Relaxed structures: Ba4PdAg3

In Ba4PdAg3, one Pd atom in 4 was replaced by In, Pt or Au. All runs used one cell of 32 atoms, in which the atoms and the lattice relaxed.

Ba4PdAg3 (Pmm2), relaxed in r2SCAN (our DFT code):
{"group": "Pmm2", "cell": {"a": 4.615, "b": 4.888, "c": 12.363}, "sites": [["Ag", "1a", 0, 0, 0.588], ["Ag", "1c", 0.5, 0, 0.0805], ["Ag", "1d", 0.5, 0.5, 0.2122], ["Ba", "1a", 0, 0, 0.2886], ["Ba", "1b", 0, 0.5, 0.9993], ["Ba", "1c", 0.5, 0, 0.7866], ["Ba", "1d", 0.5, 0.5, 0.5248], ["Pd", "1b", 0, 0.5, 0.72]]}

Ba4PdAg3 (Pmm2), relaxed in PBEsol (our DFT code):
{"group": "Pmm2", "cell": {"a": 4.526, "b": 4.796, "c": 12.094}, "sites": [["Ag", "1b", 0, 0.5, 0.5879], ["Ag", "1c", 0.5, 0, 0.2126], ["Ag", "1d", 0.5, 0.5, 0.0808], ["Ba", "1a", 0, 0, 0.9984], ["Ba", "1b", 0, 0.5, 0.2896], ["Ba", "1c", 0.5, 0, 0.5234], ["Ba", "1d", 0.5, 0.5, 0.7872], ["Pd", "1a", 0, 0, 0.7201]]}

Ba4PdAg3 (Pmm2), relaxed in r2SCAN+D3(BJ)-ATM (our DFT code):
{"group": "Pmm2", "cell": {"a": 4.579, "b": 4.86, "c": 12.248}, "sites": [["Ag", "1b", 0, 0.5, 0.5868], ["Ag", "1c", 0.5, 0, 0.2135], ["Ag", "1d", 0.5, 0.5, 0.08], ["Ba", "1a", 0, 0, 0.9987], ["Ba", "1b", 0, 0.5, 0.2893], ["Ba", "1c", 0.5, 0, 0.5237], ["Ba", "1d", 0.5, 0.5, 0.787], ["Pd", "1a", 0, 0, 0.721]]}

Ba4PdAg3 (Pmm2), relaxed in HSE06 (our DFT code):
{"group": "Pmm2", "cell": {"a": 4.642, "b": 4.966, "c": 12.542}, "sites": [["Ag", "1b", 0, 0.5, 0.5886], ["Ag", "1c", 0.5, 0, 0.2115], ["Ag", "1d", 0.5, 0.5, 0.0808], ["Ba", "1a", 0, 0, 0.9993], ["Ba", "1b", 0, 0.5, 0.2892], ["Ba", "1c", 0.5, 0, 0.5262], ["Ba", "1d", 0.5, 0.5, 0.7856], ["Pd", "1a", 0, 0, 0.7188]]}

Ba4PdAg3 (Pmm2), relaxed in rev-vdW-DF2 (CP2K):
{"group": "Pmm2", "cell": {"a": 4.605, "b": 4.896, "c": 12.338}, "sites": [["Ag", "1a", 0, 0, 0.5856], ["Ag", "1c", 0.5, 0, 0.0789], ["Ag", "1d", 0.5, 0.5, 0.2161], ["Ba", "1a", 0, 0, 0.2898], ["Ba", "1b", 0, 0.5, 0.0002], ["Ba", "1c", 0.5, 0, 0.7873], ["Ba", "1d", 0.5, 0.5, 0.5212], ["Pd", "1b", 0, 0.5, 0.7209]]}

In substituting for Pd in Ba4PdAg3 (Pmm2), 1 in 4, relaxed in r2SCAN (our DFT code):
{"group": "Fmm2", "cell": {"a": 9.839, "b": 18.669, "c": 24.801}, "sites": [["Ag", "8b", 0.25, 0.25, 0.2078], ["Ag", "8c", 0, 0.1256, 0.3923], ["Ag", "8c", 0, 0.1263, 0.8944], ["Ag", "8d", 0.2484, 0, 0.7052], ["Ag", "16e", 0.2475, 0.1259, 0.9585], ["Ba", "4a", 0, 0, 0.4934], ["Ba", "4a", 0, 0, 0.9986], ["Ba", "8b", 0.25, 0.25, 0.357], ["Ba", "8c", 0, 0.1247, 0.2393], ["Ba", "8c", 0, 0.1315, 0.7407], ["Ba", "8c", 0, 0.2458, 0.4997], ["Ba", "8d", 0.2482, 0, 0.8546], ["Ba", "16e", 0.2377, 0.1288, 0.1068], ["In", "4a", 0, 0, 0.6381], ["Pd", "4a", 0, 0, 0.1429], ["Pd", "8c", 0, 0.2496, 0.1419]]}

In substituting for Pd in Ba4PdAg3 (Pmm2), 1 in 4, relaxed in PBEsol (our DFT code):
{"group": "Fmm2", "cell": {"a": 9.644, "b": 18.295, "c": 24.296}, "sites": [["Ag", "8b", 0.25, 0.25, 0.2076], ["Ag", "8c", 0, 0.1253, 0.3921], ["Ag", "8c", 0, 0.1262, 0.8943], ["Ag", "8d", 0.2491, 0, 0.7051], ["Ag", "16e", 0.2482, 0.1256, 0.9584], ["Ba", "4a", 0, 0, 0.4936], ["Ba", "4a", 0, 0, 0.9989], ["Ba", "8b", 0.25, 0.25, 0.3565], ["Ba", "8c", 0, 0.1252, 0.2399], ["Ba", "8c", 0, 0.1318, 0.7421], ["Ba", "8c", 0, 0.2459, 0.4998], ["Ba", "8d", 0.2481, 0, 0.8541], ["Ba", "16e", 0.2363, 0.1293, 0.1063], ["In", "4a", 0, 0, 0.6393], ["Pd", "4a", 0, 0, 0.1429], ["Pd", "8c", 0, 0.2487, 0.6417]]}

In substituting for Pd in Ba4PdAg3 (Pmm2), 1 in 4, relaxed in r2SCAN+D3(BJ)-ATM (our DFT code):
{"group": "Fmm2", "cell": {"a": 9.795, "b": 18.514, "c": 24.555}, "sites": [["Ag", "8b", 0.25, 0.25, 0.2083], ["Ag", "8c", 0, 0.1257, 0.3916], ["Ag", "8c", 0, 0.1264, 0.894], ["Ag", "8d", 0.248, 0, 0.7058], ["Ag", "16e", 0.2473, 0.1259, 0.9588], ["Ba", "4a", 0, 0, 0.4932], ["Ba", "4a", 0, 0, 0.999], ["Ba", "8b", 0.25, 0.25, 0.3566], ["Ba", "8c", 0, 0.1247, 0.2398], ["Ba", "8c", 0, 0.1313, 0.7413], ["Ba", "8c", 0, 0.2456, 0.5002], ["Ba", "8d", 0.248, 0, 0.8542], ["Ba", "16e", 0.2376, 0.1287, 0.1065], ["In", "4a", 0, 0, 0.6379], ["Pd", "4a", 0, 0, 0.1421], ["Pd", "8c", 0, 0.2498, 0.6413]]}

In substituting for Pd in Ba4PdAg3 (Pmm2), 1 in 4, relaxed in HSE06 (our DFT code):
{"group": "Fmm2", "cell": {"a": 9.98, "b": 18.795, "c": 25.181}, "sites": [["Ag", "8b", 0.25, 0.25, 0.2075], ["Ag", "8c", 0, 0.1254, 0.3926], ["Ag", "8c", 0, 0.1263, 0.8947], ["Ag", "8d", 0.2475, 0, 0.7045], ["Ag", "16e", 0.2477, 0.1258, 0.9585], ["Ba", "4a", 0, 0, 0.4942], ["Ba", "4a", 0, 0, 0.9986], ["Ba", "8b", 0.25, 0.25, 0.3569], ["Ba", "8c", 0, 0.1248, 0.2387], ["Ba", "8c", 0, 0.1318, 0.7398], ["Ba", "8c", 0, 0.2459, 0.4995], ["Ba", "8d", 0.2481, 0, 0.8544], ["Ba", "16e", 0.2385, 0.1289, 0.1072], ["In", "4a", 0, 0, 0.6381], ["Pd", "4a", 0, 0, 0.1439], ["Pd", "8c", 0, 0.2492, 0.1424]]}

Pt substituting for Pd in Ba4PdAg3 (Pmm2), 1 in 4, relaxed in r2SCAN (our DFT code):
{"group": "Fmm2", "cell": {"a": 9.773, "b": 18.437, "c": 24.671}, "sites": [["Ag", "8b", 0.25, 0.25, 0.2053], ["Ag", "8c", 0, 0.1249, 0.8939], ["Ag", "8c", 0, 0.1253, 0.3942], ["Ag", "8d", 0.2479, 0, 0.207], ["Ag", "16e", 0.2496, 0.1251, 0.4599], ["Ba", "4a", 0, 0, 0.0007], ["Ba", "4a", 0, 0, 0.5021], ["Ba", "8b", 0.25, 0.25, 0.3554], ["Ba", "8c", 0, 0.1233, 0.7365], ["Ba", "8c", 0, 0.1256, 0.2375], ["Ba", "8c", 0, 0.2491, 0.0009], ["Ba", "8d", 0.2495, 0, 0.3562], ["Ba", "16e", 0.2459, 0.1232, 0.6067], ["Pd", "4a", 0, 0, 0.1403], ["Pd", "8c", 0, 0.2498, 0.14], ["Pt", "4a", 0, 0, 0.6368]]}

Pt substituting for Pd in Ba4PdAg3 (Pmm2), 1 in 4, relaxed in PBEsol (our DFT code):
{"group": "Fmm2", "cell": {"a": 9.592, "b": 18.082, "c": 24.142}, "sites": [["Ag", "8b", 0.25, 0.25, 0.2054], ["Ag", "8c", 0, 0.1249, 0.8938], ["Ag", "8c", 0, 0.1253, 0.3939], ["Ag", "8d", 0.2485, 0, 0.2068], ["Ag", "16e", 0.2497, 0.1251, 0.4597], ["Ba", "4a", 0, 0, 0.0011], ["Ba", "4a", 0, 0, 0.5023], ["Ba", "8b", 0.25, 0.25, 0.355], ["Ba", "8c", 0, 0.1237, 0.7373], ["Ba", "8c", 0, 0.1254, 0.2383], ["Ba", "8c", 0, 0.2492, 0.0013], ["Ba", "8d", 0.2496, 0, 0.3556], ["Ba", "16e", 0.2462, 0.1234, 0.6064], ["Pd", "4a", 0, 0, 0.1402], ["Pd", "8c", 0, 0.2495, 0.1398], ["Pt", "4a", 0, 0, 0.6377]]}

Pt substituting for Pd in Ba4PdAg3 (Pmm2), 1 in 4, relaxed in r2SCAN+D3(BJ)-ATM (our DFT code):
{"group": "Fmm2", "cell": {"a": 9.72, "b": 18.291, "c": 24.448}, "sites": [["Ag", "8b", 0.25, 0.25, 0.2059], ["Ag", "8c", 0, 0.1249, 0.8932], ["Ag", "8c", 0, 0.1254, 0.3935], ["Ag", "8d", 0.2479, 0, 0.2076], ["Ag", "16e", 0.2497, 0.1252, 0.4602], ["Ba", "4a", 0, 0, 0.001], ["Ba", "4a", 0, 0, 0.5021], ["Ba", "8b", 0.25, 0.25, 0.3551], ["Ba", "8c", 0, 0.1234, 0.7371], ["Ba", "8c", 0, 0.1256, 0.2381], ["Ba", "8c", 0, 0.2491, 0.0011], ["Ba", "8d", 0.2495, 0, 0.3558], ["Ba", "16e", 0.2462, 0.1233, 0.6065], ["Pd", "4a", 0, 0, 0.1397], ["Pd", "8c", 0, 0.2496, 0.1394], ["Pt", "4a", 0, 0, 0.6367]]}

Pt substituting for Pd in Ba4PdAg3 (Pmm2), 1 in 4, relaxed in HSE06 (our DFT code):
{"group": "Fmm2", "cell": {"a": 9.927, "b": 18.538, "c": 25.013}, "sites": [["Ag", "8b", 0.25, 0.25, 0.2048], ["Ag", "8c", 0, 0.1248, 0.8945], ["Ag", "8c", 0, 0.1252, 0.3948], ["Ag", "8d", 0.2487, 0, 0.2063], ["Ag", "16e", 0.2495, 0.1251, 0.4598], ["Ba", "4a", 0, 0, 0.001], ["Ba", "4a", 0, 0, 0.5027], ["Ba", "8b", 0.25, 0.25, 0.3551], ["Ba", "8c", 0, 0.1233, 0.7357], ["Ba", "8c", 0, 0.1255, 0.2366], ["Ba", "8c", 0, 0.249, 0.0011], ["Ba", "8d", 0.2495, 0, 0.3559], ["Ba", "16e", 0.2449, 0.123, 0.6071], ["Pd", "4a", 0, 0, 0.1408], ["Pd", "8c", 0, 0.25, 0.6404], ["Pt", "4a", 0, 0, 0.6375]]}

Au substituting for Pd in Ba4PdAg3 (Pmm2), 1 in 4, relaxed in r2SCAN (our DFT code):
{"group": "Fmm2", "cell": {"a": 9.79, "b": 18.5, "c": 24.791}, "sites": [["Ag", "8b", 0.25, 0.25, 0.2934], ["Ag", "8c", 0, 0.1248, 0.6067], ["Ag", "8c", 0, 0.1254, 0.1061], ["Ag", "8d", 0.2468, 0, 0.7934], ["Ag", "16e", 0.2491, 0.125, 0.0405], ["Au", "4a", 0, 0, 0.3623], ["Ba", "4a", 0, 0, 0.0003], ["Ba", "4a", 0, 0, 0.5018], ["Ba", "8b", 0.25, 0.25, 0.1439], ["Ba", "8c", 0, 0.1257, 0.7615], ["Ba", "8c", 0, 0.1264, 0.2616], ["Ba", "8c", 0, 0.2484, 0.5002], ["Ba", "8d", 0.2491, 0, 0.1445], ["Ba", "16e", 0.2446, 0.1265, 0.8931], ["Pd", "4a", 0, 0, 0.8588], ["Pd", "8c", 0, 0.249, 0.3598]]}

Au substituting for Pd in Ba4PdAg3 (Pmm2), 1 in 4, relaxed in PBEsol (our DFT code):
{"group": "Fmm2", "cell": {"a": 9.605, "b": 18.146, "c": 24.258}, "sites": [["Ag", "8b", 0.25, 0.25, 0.2065], ["Ag", "8c", 0, 0.1248, 0.3932], ["Ag", "8c", 0, 0.1254, 0.8937], ["Ag", "8d", 0.2474, 0, 0.2065], ["Ag", "16e", 0.2493, 0.125, 0.9593], ["Au", "4a", 0, 0, 0.6386], ["Ba", "4a", 0, 0, 0], ["Ba", "4a", 0, 0, 0.4986], ["Ba", "8b", 0.25, 0.25, 0.3556], ["Ba", "8c", 0, 0.1257, 0.2391], ["Ba", "8c", 0, 0.1265, 0.7392], ["Ba", "8c", 0, 0.2485, 0.5003], ["Ba", "8d", 0.2491, 0, 0.855], ["Ba", "16e", 0.2445, 0.1264, 0.1065], ["Pd", "4a", 0, 0, 0.1409], ["Pd", "8c", 0, 0.2488, 0.6402]]}

Au substituting for Pd in Ba4PdAg3 (Pmm2), 1 in 4, relaxed in r2SCAN+D3(BJ)-ATM (our DFT code):
{"group": "Fmm2", "cell": {"a": 9.739, "b": 18.358, "c": 24.554}, "sites": [["Ag", "8b", 0.25, 0.25, 0.2929], ["Ag", "8c", 0, 0.1248, 0.6074], ["Ag", "8c", 0, 0.1254, 0.1067], ["Ag", "8d", 0.2471, 0, 0.7928], ["Ag", "16e", 0.2491, 0.125, 0.0402], ["Au", "4a", 0, 0, 0.3624], ["Ba", "4a", 0, 0, 0.5018], ["Ba", "4a", 0, 0, 0], ["Ba", "8b", 0.25, 0.25, 0.1442], ["Ba", "8c", 0, 0.1257, 0.761], ["Ba", "8c", 0, 0.1264, 0.261], ["Ba", "8c", 0, 0.2483, 0.4999], ["Ba", "8d", 0.249, 0, 0.1449], ["Ba", "16e", 0.2447, 0.1264, 0.8933], ["Pd", "4a", 0, 0, 0.8595], ["Pd", "8c", 0, 0.2488, 0.3603]]}

Au substituting for Pd in Ba4PdAg3 (Pmm2), 1 in 4, relaxed in HSE06 (our DFT code):
{"group": "Fmm2", "cell": {"a": 9.942, "b": 18.604, "c": 25.178}, "sites": [["Ag", "8b", 0.25, 0.25, 0.2937], ["Ag", "8c", 0, 0.1246, 0.6064], ["Ag", "8c", 0, 0.1254, 0.1057], ["Ag", "8d", 0.2471, 0, 0.794], ["Ag", "16e", 0.2492, 0.125, 0.0407], ["Au", "4a", 0, 0, 0.3615], ["Ba", "4a", 0, 0, 0.0005], ["Ba", "4a", 0, 0, 0.5016], ["Ba", "8b", 0.25, 0.25, 0.144], ["Ba", "8c", 0, 0.1257, 0.762], ["Ba", "8c", 0, 0.1267, 0.2623], ["Ba", "8c", 0, 0.2483, 0.5003], ["Ba", "8d", 0.2489, 0, 0.1447], ["Ba", "16e", 0.2444, 0.1266, 0.8927], ["Pd", "4a", 0, 0, 0.858], ["Pd", "8c", 0, 0.249, 0.3591]]}

Au substituting for Pd in Ba4PdAg3 (Pmm2), 1 in 4, relaxed in rev-vdW-DF2 (CP2K):
{"group": "Fmm2", "cell": {"a": 9.814, "b": 18.443, "c": 24.745}, "sites": [["Ag", "8b", 0.25, 0.25, 0.2924], ["Ag", "8c", 0, 0.1248, 0.6085], ["Ag", "8c", 0, 0.1253, 0.108], ["Ag", "8d", 0.2468, 0, 0.7922], ["Ag", "16e", 0.2492, 0.125, 0.0396], ["Au", "4a", 0, 0, 0.3622], ["Ba", "4a", 0, 0, 0.0006], ["Ba", "4a", 0, 0, 0.502], ["Ba", "8b", 0.25, 0.25, 0.1445], ["Ba", "8c", 0, 0.1259, 0.2601], ["Ba", "8c", 0, 0.1259, 0.7599], ["Ba", "8c", 0, 0.2487, 0.5005], ["Ba", "8d", 0.2492, 0, 0.145], ["Ba", "16e", 0.2454, 0.1262, 0.8935], ["Pd", "4a", 0, 0, 0.8594], ["Pd", "8c", 0, 0.2492, 0.3604]]}
